Relaxed structures: Sr2GaAl7

In Sr2GaAl7, one Ga atom in 4 was replaced by Li, Ge or Sn. All runs used one cell of 40 atoms, in which the atoms and the lattice relaxed.

Sr2GaAl7 (P-4m2), relaxed in HSE06 (our DFT code):
{"group": "P-4m2", "cell": {"a": 4.455, "c": 11.159}, "sites": [["Al", "1b", 0.5, 0.5, 0], ["Al", "1c", 0.5, 0.5, 0.5], ["Al", "1d", 0, 0, 0.5], ["Al", "2g", 0, 0.5, 0.6348], ["Al", "2g", 0, 0.5, 0.8685], ["Ga", "1a", 0, 0, 0], ["Sr", "2g", 0, 0.5, 0.2477]]}

Li substituting for Ga in Sr2GaAl7 (P-4m2), 1 in 4, relaxed in r2SCAN (our DFT code):
{"group": "I-4m2", "cell": {"a": 8.882, "c": 22.416}, "sites": [["Al", "2c", 0, 0.5, 0.25], ["Al", "2d", 0, 0.5, 0.75], ["Al", "4e", 0, 0, 0.2505], ["Al", "8g", 0.244, 0.244, 0], ["Al", "8h", 0.25, 0.25, 0.25], ["Al", "8i", 0, 0.2495, 0.9329], ["Al", "8i", 0, 0.2501, 0.3181], ["Al", "8i", 0, 0.2512, 0.4358], ["Al", "8i", 0, 0.2513, 0.8171], ["Ga", "2b", 0, 0, 0.5], ["Ga", "4f", 0, 0.5, 0.5016], ["Li", "2a", 0, 0, 0], ["Sr", "8i", 0, 0.2501, 0.6238], ["Sr", "8i", 0, 0.2512, 0.1246]]}

Li substituting for Ga in Sr2GaAl7 (P-4m2), 1 in 4, relaxed in PBEsol (our DFT code):
{"group": "I-4m2", "cell": {"a": 8.799, "c": 22.35}, "sites": [["Al", "2c", 0, 0.5, 0.25], ["Al", "2d", 0, 0.5, 0.75], ["Al", "4e", 0, 0, 0.2504], ["Al", "8g", 0.2444, 0.2444, 0], ["Al", "8h", 0.2498, 0.2502, 0.25], ["Al", "8i", 0, 0.2477, 0.9327], ["Al", "8i", 0, 0.2501, 0.3185], ["Al", "8i", 0, 0.2511, 0.8175], ["Al", "8i", 0, 0.2515, 0.4354], ["Ga", "2b", 0, 0, 0.5], ["Ga", "4f", 0, 0.5, 0.502], ["Li", "2a", 0, 0, 0], ["Sr", "8i", 0, 0.2504, 0.6239], ["Sr", "8i", 0, 0.2514, 0.1249]]}

Li substituting for Ga in Sr2GaAl7 (P-4m2), 1 in 4, relaxed in BEEF-vdW (VASP):
{"group": "I-4m2", "cell": {"a": 8.894, "c": 22.482}, "sites": [["Al", "2c", 0, 0.5, 0.25], ["Al", "2d", 0, 0.5, 0.75], ["Al", "4e", 0, 0, 0.2506], ["Al", "8g", 0.244, 0.244, 0], ["Al", "8h", 0.2498, 0.2502, 0.25], ["Al", "8i", 0, 0.2465, 0.9325], ["Al", "8i", 0, 0.2502, 0.3181], ["Al", "8i", 0, 0.2511, 0.8171], ["Al", "8i", 0, 0.2517, 0.4352], ["Ga", "2b", 0, 0, 0.5], ["Ga", "4f", 0, 0.5, 0.5021], ["Li", "2a", 0, 0, 0], ["Sr", "8i", 0, 0.2507, 0.6245], ["Sr", "8i", 0, 0.2511, 0.1253]]}

Li substituting for Ga in Sr2GaAl7 (P-4m2), 1 in 4, relaxed in r2SCAN+SOC (our DFT code):
{"group": "I-4m2", "cell": {"a": 8.883, "c": 22.418}, "sites": [["Al", "2c", 0, 0.5, 0.25], ["Al", "2d", 0, 0.5, 0.75], ["Al", "4e", 0, 0, 0.2505], ["Al", "8g", 0.244, 0.244, 0], ["Al", "8h", 0.25, 0.25, 0.25], ["Al", "8i", 0, 0.2496, 0.9329], ["Al", "8i", 0, 0.2501, 0.3181], ["Al", "8i", 0, 0.2513, 0.4358], ["Al", "8i", 0, 0.2513, 0.8171], ["Ga", "2b", 0, 0, 0.5], ["Ga", "4f", 0, 0.5, 0.5016], ["Li", "2a", 0, 0, 0], ["Sr", "8i", 0, 0.2501, 0.6238], ["Sr", "8i", 0, 0.2512, 0.1246]]}

Li substituting for Ga in Sr2GaAl7 (P-4m2), 1 in 4, relaxed in HSE06 (our DFT code):
{"group": "I-4m2", "cell": {"a": 8.878, "c": 22.454}, "sites": [["Al", "2c", 0, 0.5, 0.25], ["Al", "2d", 0, 0.5, 0.75], ["Al", "4e", 0, 0, 0.2504], ["Al", "8g", 0.2441, 0.2441, 0], ["Al", "8h", 0.2499, 0.2501, 0.75], ["Al", "8i", 0, 0.248, 0.9328], ["Al", "8i", 0, 0.25, 0.3181], ["Al", "8i", 0, 0.2514, 0.8173], ["Al", "8i", 0, 0.2515, 0.4354], ["Ga", "2b", 0, 0, 0.5], ["Ga", "4f", 0, 0.5, 0.5017], ["Li", "2a", 0, 0, 0], ["Sr", "8i", 0, 0.2505, 0.6239], ["Sr", "8i", 0, 0.2514, 0.1248]]}

Ge substituting for Ga in Sr2GaAl7 (P-4m2), 1 in 4, relaxed in r2SCAN (our DFT code):
{"group": "I-4m2", "cell": {"a": 8.943, "c": 22.169}, "sites": [["Al", "2c", 0, 0.5, 0.25], ["Al", "2d", 0, 0.5, 0.75], ["Al", "4e", 0, 0, 0.2497], ["Al", "8g", 0.2479, 0.2479, 0.5], ["Al", "8h", 0.2496, 0.2504, 0.75], ["Al", "8i", 0, 0.2495, 0.4342], ["Al", "8i", 0, 0.2497, 0.3167], ["Al", "8i", 0, 0.2497, 0.8176], ["Al", "8i", 0, 0.2523, 0.936], ["Ga", "2b", 0, 0, 0.5], ["Ga", "4f", 0, 0.5, 0.0008], ["Ge", "2a", 0, 0, 0], ["Sr", "8i", 0, 0.2502, 0.6238], ["Sr", "8i", 0, 0.2504, 0.1235]]}

Ge substituting for Ga in Sr2GaAl7 (P-4m2), 1 in 4, relaxed in PBEsol (our DFT code):
{"group": "I-4m2", "cell": {"a": 8.862, "c": 22.11}, "sites": [["Al", "2c", 0, 0.5, 0.25], ["Al", "2d", 0, 0.5, 0.75], ["Al", "4e", 0, 0, 0.2497], ["Al", "8g", 0.2483, 0.2483, 0.5], ["Al", "8h", 0.2496, 0.2504, 0.75], ["Al", "8i", 0, 0.2494, 0.4339], ["Al", "8i", 0, 0.2497, 0.3172], ["Al", "8i", 0, 0.2498, 0.818], ["Al", "8i", 0, 0.2524, 0.9355], ["Ga", "2b", 0, 0, 0.5], ["Ga", "4f", 0, 0.5, 0.0008], ["Ge", "2a", 0, 0, 0], ["Sr", "8i", 0, 0.2502, 0.6239], ["Sr", "8i", 0, 0.2505, 0.1237]]}

Ge substituting for Ga in Sr2GaAl7 (P-4m2), 1 in 4, relaxed in BEEF-vdW (VASP):
{"group": "I-4m2", "cell": {"a": 8.971, "c": 22.235}, "sites": [["Al", "2c", 0, 0.5, 0.25], ["Al", "2d", 0, 0.5, 0.75], ["Al", "4e", 0, 0, 0.2497], ["Al", "8g", 0.2483, 0.2483, 0.5], ["Al", "8h", 0.2496, 0.2504, 0.75], ["Al", "8i", 0, 0.2494, 0.4337], ["Al", "8i", 0, 0.2496, 0.3166], ["Al", "8i", 0, 0.2497, 0.8175], ["Al", "8i", 0, 0.2522, 0.9353], ["Ga", "2b", 0, 0, 0.5], ["Ga", "4f", 0, 0.5, 0.0008], ["Ge", "2a", 0, 0, 0], ["Sr", "8i", 0, 0.2501, 0.6247], ["Sr", "8i", 0, 0.2508, 0.1246]]}

Ge substituting for Ga in Sr2GaAl7 (P-4m2), 1 in 4, relaxed in r2SCAN+SOC (our DFT code):
{"group": "I-4m2", "cell": {"a": 8.943, "c": 22.17}, "sites": [["Al", "2c", 0, 0.5, 0.25], ["Al", "2d", 0, 0.5, 0.75], ["Al", "4e", 0, 0, 0.2497], ["Al", "8g", 0.2479, 0.2479, 0.5], ["Al", "8h", 0.2496, 0.2504, 0.75], ["Al", "8i", 0, 0.2495, 0.4342], ["Al", "8i", 0, 0.2497, 0.3167], ["Al", "8i", 0, 0.2497, 0.8176], ["Al", "8i", 0, 0.2522, 0.936], ["Ga", "2b", 0, 0, 0.5], ["Ga", "4f", 0, 0.5, 0.0007], ["Ge", "2a", 0, 0, 0], ["Sr", "8i", 0, 0.2502, 0.6238], ["Sr", "8i", 0, 0.2504, 0.1235]]}

Ge substituting for Ga in Sr2GaAl7 (P-4m2), 1 in 4, relaxed in HSE06 (our DFT code):
{"group": "I-4m2", "cell": {"a": 8.945, "c": 22.206}, "sites": [["Al", "2c", 0, 0.5, 0.25], ["Al", "2d", 0, 0.5, 0.75], ["Al", "4e", 0, 0, 0.2497], ["Al", "8g", 0.248, 0.248, 0.5], ["Al", "8h", 0.2496, 0.2504, 0.75], ["Al", "8i", 0, 0.2495, 0.4338], ["Al", "8i", 0, 0.2496, 0.8177], ["Al", "8i", 0, 0.2496, 0.3168], ["Al", "8i", 0, 0.2518, 0.9356], ["Ga", "2b", 0, 0, 0.5], ["Ga", "4f", 0, 0.5, 0.0007], ["Ge", "2a", 0, 0, 0], ["Sr", "8i", 0, 0.2503, 0.6241], ["Sr", "8i", 0, 0.2506, 0.1239]]}

Sn substituting for Ga in Sr2GaAl7 (P-4m2), 1 in 4, relaxed in r2SCAN (our DFT code):
{"group": "I-4m2", "cell": {"a": 8.97, "c": 22.264}, "sites": [["Al", "2c", 0, 0.5, 0.25], ["Al", "2d", 0, 0.5, 0.75], ["Al", "4e", 0, 0, 0.2493], ["Al", "8g", 0.2467, 0.2467, 0.5], ["Al", "8h", 0.2496, 0.2504, 0.75], ["Al", "8i", 0, 0.2485, 0.4336], ["Al", "8i", 0, 0.2495, 0.3161], ["Al", "8i", 0, 0.2507, 0.8166], ["Al", "8i", 0, 0.2624, 0.9338], ["Ga", "2b", 0, 0, 0.5], ["Ga", "4f", 0, 0.5, 0.0028], ["Sn", "2a", 0, 0, 0], ["Sr", "8i", 0, 0.2478, 0.6252], ["Sr", "8i", 0, 0.2511, 0.1254]]}

Sn substituting for Ga in Sr2GaAl7 (P-4m2), 1 in 4, relaxed in PBEsol (our DFT code):
{"group": "I-4m2", "cell": {"a": 8.892, "c": 22.186}, "sites": [["Al", "2c", 0, 0.5, 0.25], ["Al", "2d", 0, 0.5, 0.75], ["Al", "4e", 0, 0, 0.2493], ["Al", "8g", 0.2468, 0.2468, 0.5], ["Al", "8h", 0.2495, 0.2505, 0.75], ["Al", "8i", 0, 0.2481, 0.4332], ["Al", "8i", 0, 0.2495, 0.3164], ["Al", "8i", 0, 0.2507, 0.8171], ["Al", "8i", 0, 0.2634, 0.9335], ["Ga", "2b", 0, 0, 0.5], ["Ga", "4f", 0, 0.5, 0.0033], ["Sn", "2a", 0, 0, 0], ["Sr", "8i", 0, 0.2478, 0.6253], ["Sr", "8i", 0, 0.2509, 0.1253]]}

Sn substituting for Ga in Sr2GaAl7 (P-4m2), 1 in 4, relaxed in BEEF-vdW (VASP):
{"group": "I-4m2", "cell": {"a": 8.999, "c": 22.329}, "sites": [["Al", "2c", 0, 0.5, 0.25], ["Al", "2d", 0, 0.5, 0.75], ["Al", "4e", 0, 0, 0.2493], ["Al", "8g", 0.2468, 0.2468, 0.5], ["Al", "8h", 0.2495, 0.2505, 0.75], ["Al", "8i", 0, 0.2482, 0.433], ["Al", "8i", 0, 0.2494, 0.3159], ["Al", "8i", 0, 0.2507, 0.8165], ["Al", "8i", 0, 0.2629, 0.9332], ["Ga", "2b", 0, 0, 0.5], ["Ga", "4f", 0, 0.5, 0.0031], ["Sn", "2a", 0, 0, 0], ["Sr", "8i", 0, 0.2478, 0.6261], ["Sr", "8i", 0, 0.2511, 0.1264]]}

Sn substituting for Ga in Sr2GaAl7 (P-4m2), 1 in 4, relaxed in r2SCAN+SOC (our DFT code):
{"group": "I-4m2", "cell": {"a": 8.97, "c": 22.264}, "sites": [["Al", "2c", 0, 0.5, 0.25], ["Al", "2d", 0, 0.5, 0.75], ["Al", "4e", 0, 0, 0.2493], ["Al", "8g", 0.2467, 0.2467, 0.5], ["Al", "8h", 0.2496, 0.2504, 0.75], ["Al", "8i", 0, 0.2485, 0.4336], ["Al", "8i", 0, 0.2495, 0.3161], ["Al", "8i", 0, 0.2507, 0.8166], ["Al", "8i", 0, 0.2624, 0.9338], ["Ga", "2b", 0, 0, 0.5], ["Ga", "4f", 0, 0.5, 0.0028], ["Sn", "2a", 0, 0, 0], ["Sr", "8i", 0, 0.2478, 0.6252], ["Sr", "8i", 0, 0.2511, 0.1254]]}

Sn substituting for Ga in Sr2GaAl7 (P-4m2), 1 in 4, relaxed in HSE06 (our DFT code):
{"group": "I-4m2", "cell": {"a": 8.972, "c": 22.301}, "sites": [["Al", "2c", 0, 0.5, 0.25], ["Al", "2d", 0, 0.5, 0.75], ["Al", "4e", 0, 0, 0.2493], ["Al", "8g", 0.2465, 0.2465, 0.5], ["Al", "8h", 0.2495, 0.2505, 0.75], ["Al", "8i", 0, 0.2484, 0.4331], ["Al", "8i", 0, 0.2494, 0.316], ["Al", "8i", 0, 0.2507, 0.8167], ["Al", "8i", 0, 0.262, 0.9335], ["Ga", "2b", 0, 0, 0.5], ["Ga", "4f", 0, 0.5, 0.0029], ["Sn", "2a", 0, 0, 0], ["Sr", "8i", 0, 0.2479, 0.6255], ["Sr", "8i", 0, 0.2511, 0.1258]]}
